Relaxed structures: Si2GeSn

One point defect at a time was put into Si2GeSn: Ge-on-Si antisite (next to 2 Ge and 2 Si); Sn vacancy; Si-on-Sn antisite. The perfect cell has 32 atoms. Its lattice was held, and the atoms relaxed.

Si2GeSn (I212121), relaxed in r2SCAN:
{"group": "I2_12_12_1", "cell": {"a": 5.757, "b": 5.758, "c": 11.621}, "sites": [["Ge", "4c", 0, 0.25, 0.6367], ["Si", "4a", 0.2438, 0.5, 0.25], ["Si", "4c", 0, 0.25, 0.1376], ["Sn", "4b", 0.25, 0.007, 0]]}

A neutral Ge-on-Si antisite (next to 2 Ge and 2 Si) in Si2GeSn (I212121), 32-atom cell, relaxed in r2SCAN:
32
Lattice="5.7577 5.7571 0 -5.7577 5.7571 0 0 5.7571 11.6215" pbc="T T T"
Ge -1.439 5.719 0
Si 4.318 5.722 0
Si 1.439 8.672 0.003
Ge 0 1.44 1.313
Si -2.901 4.297 1.333
Si 2.879 4.319 1.303
Ge 0.022 7.219 1.344
Sn -4.289 5.758 2.912
Sn 1.49 5.756 2.912
Sn -1.482 8.646 2.912
Sn 4.278 8.625 2.912
Ge 0.002 4.315 4.489
Si -2.882 7.198 4.5
Si 2.884 7.191 4.516
Ge -0.006 10.08 4.506
Si -1.439 5.793 5.796
Si -4.318 8.6 5.811
Si 1.439 8.6 5.811
Si -1.44 11.55 5.826
Si -0.005 7.191 7.105
Ge -2.881 10.072 7.133
Ge 2.885 10.08 7.116
Si 0.003 12.955 7.121
Sn 1.389 5.756 8.709
Sn -1.4 8.625 8.71
Sn 1.41 11.515 8.71
Sn -1.397 14.403 8.709
Si 0.022 10.054 10.289
Ge -2.9 12.976 10.277
Ge 2.879 12.954 10.308
Si 0 15.833 10.318
Si 1.44 8.672 11.618

A neutral Ge-on-Si antisite (next to 2 Ge and 2 Si) in Si2GeSn (I212121), 32-atom cell, relaxed in PBEsol:
32
Lattice="5.7463 5.7456 0 -5.7463 5.7456 0 0 5.7456 11.5855" pbc="T T T"
Ge -1.437 5.706 0
Si 4.31 5.709 0
Si 1.436 8.656 0.003
Ge 0 1.437 1.306
Si -2.897 4.287 1.328
Si 2.873 4.31 1.296
Ge 0.022 7.205 1.34
Sn -4.28 5.747 2.903
Sn 1.49 5.744 2.904
Sn -1.482 8.63 2.904
Sn 4.268 8.606 2.903
Ge 0.002 4.306 4.476
Si -2.876 7.184 4.488
Si 2.878 7.176 4.506
Ge -0.006 10.06 4.495
Si -1.436 5.783 5.776
Si -4.31 8.581 5.793
Si 1.437 8.581 5.793
Si -1.437 11.528 5.81
Si -0.005 7.176 7.079
Ge -2.876 10.051 7.109
Ge 2.879 10.06 7.09
Si 0.003 12.93 7.098
Sn 1.383 5.744 8.682
Sn -1.395 8.606 8.682
Sn 1.407 11.493 8.682
Sn -1.391 14.376 8.682
Ge -2.895 12.951 10.246
Si 0.023 10.033 10.257
Ge 2.873 12.928 10.279
Si 0 15.801 10.289
Si 1.437 8.656 11.582

A neutral Sn vacancy in Si2GeSn (I212121), 32-atom cell, relaxed in r2SCAN:
{"group": "C2", "cell": {"a": 11.514, "b": 11.515, "c": 12.969, "beta": 116.35}, "sites": [["Ge", "4c", 0.1629, 0.3993, 0.119], ["Ge", "4c", 0.1923, 0.1232, 0.6356], ["Ge", "4c", 0.1948, 0.627, 0.6425], ["Ge", "4c", 0.1957, 0.8716, 0.137], ["Si", "4c", 0.0473, 0.6091, 0.8732], ["Si", "4c", 0.0516, 0.8726, 0.3567], ["Si", "4c", 0.0577, 0.1273, 0.8615], ["Si", "4c", 0.0578, 0.3746, 0.363], ["Si", "4c", 0.119, 0.4992, 0.7536], ["Si", "4c", 0.1197, 0.7435, 0.2462], ["Si", "4c", 0.1206, 0.2554, 0.244], ["Si", "4c", 0.1289, 0.9982, 0.7551], ["Sn", "2a", 0, 0.0032, 0], ["Sn", "2b", 0, 0.2533, 0.5], ["Sn", "2b", 0, 0.7529, 0.5], ["Sn", "4c", 0.247, 0.7468, 0.9913], ["Sn", "4c", 0.2474, 0.9958, 0.4949]]}

A neutral Sn vacancy in Si2GeSn (I212121), 32-atom cell, relaxed in PBEsol:
{"group": "C2", "cell": {"a": 11.491, "b": 11.493, "c": 12.932, "beta": 116.38}, "sites": [["Ge", "4c", 0.1499, 0.4069, 0.1115], ["Ge", "4c", 0.193, 0.123, 0.6355], ["Ge", "4c", 0.1955, 0.6279, 0.6456], ["Ge", "4c", 0.1976, 0.8703, 0.1369], ["Si", "4c", 0.0418, 0.6007, 0.8807], ["Si", "4c", 0.0483, 0.8716, 0.3531], ["Si", "4c", 0.0589, 0.3755, 0.3633], ["Si", "4c", 0.0599, 0.1289, 0.8619], ["Si", "4c", 0.1173, 0.5002, 0.7559], ["Si", "4c", 0.1177, 0.7413, 0.2437], ["Si", "4c", 0.1193, 0.2572, 0.2417], ["Si", "4c", 0.1334, 0.9978, 0.7582], ["Sn", "2a", 0, 0.0034, 0], ["Sn", "2b", 0, 0.2537, 0.5], ["Sn", "2b", 0, 0.7531, 0.5], ["Sn", "4c", 0.2436, 0.7461, 0.9855], ["Sn", "4c", 0.245, 0.9957, 0.4913]]}

A neutral Si-on-Sn antisite in Si2GeSn (I212121), 32-atom cell, relaxed in r2SCAN:
32
Lattice="5.7577 5.7571 0 -5.7577 5.7571 0 0 5.7571 11.6215" pbc="T T T"
Si 1.401 2.914 0.034
Si -1.438 5.677 0.037
Si 4.317 5.758 0.033
Si 1.482 8.668 0.036
Si 2.871 4.324 1.301
Ge 0.004 7.191 1.311
Ge -0.085 1.519 1.432
Si -2.795 4.229 1.426
Sn -4.279 5.755 2.908
Sn 1.479 5.76 2.903
Sn -1.481 8.636 2.905
Si 4.279 8.636 2.905
Ge -0.085 4.238 4.379
Si 2.963 7.285 4.385
Si -2.886 7.191 4.509
Ge 0.004 10.081 4.5
Si -1.44 5.757 5.778
Si -4.357 8.601 5.777
Si 1.482 8.603 5.775
Si -1.438 11.594 5.774
Si 0.028 7.172 7.063
Ge -2.905 10.105 7.072
Ge 2.892 10.064 7.148
Si -0.012 12.968 7.135
Sn -1.4 8.637 8.645
Sn 1.397 5.757 8.716
Sn 1.397 11.514 8.716
Sn -1.4 14.391 8.787
Si -0.012 10.06 10.298
Ge 2.892 12.965 10.285
Ge -2.905 12.923 10.36
Si 0.028 15.856 10.37

A neutral Si-on-Sn antisite in Si2GeSn (I212121), 32-atom cell, relaxed in PBEsol:
32
Lattice="5.7463 5.7456 0 -5.7463 5.7456 0 0 5.7456 11.5855" pbc="T T T"
Si 1.397 2.908 0.034
Si -1.436 5.662 0.037
Si 4.31 5.746 0.033
Si 1.481 8.653 0.036
Si 2.865 4.316 1.295
Ge 0.004 7.176 1.303
Ge -0.086 1.518 1.427
Si -2.788 4.219 1.421
Sn -4.269 5.743 2.897
Sn 1.477 5.748 2.896
Sn -1.481 8.618 2.896
Si 4.268 8.618 2.896
Ge -0.086 4.228 4.366
Si 2.959 7.272 4.372
Si -2.881 7.175 4.498
Ge 0.004 10.06 4.49
Si -1.436 5.745 5.76
Si -4.35 8.583 5.759
Si 1.481 8.584 5.757
Si -1.436 11.575 5.756
Si 0.03 7.157 7.036
Ge -2.901 10.087 7.045
Ge 2.888 10.043 7.127
Si -0.014 12.944 7.113
Sn -1.395 8.62 8.612
Sn 1.391 5.746 8.689
Sn 1.392 11.491 8.689
Sn -1.395 14.362 8.766
Si -0.014 10.038 10.265
Ge -2.901 12.895 10.333
Ge 2.888 12.939 10.252
Si 0.03 15.825 10.343
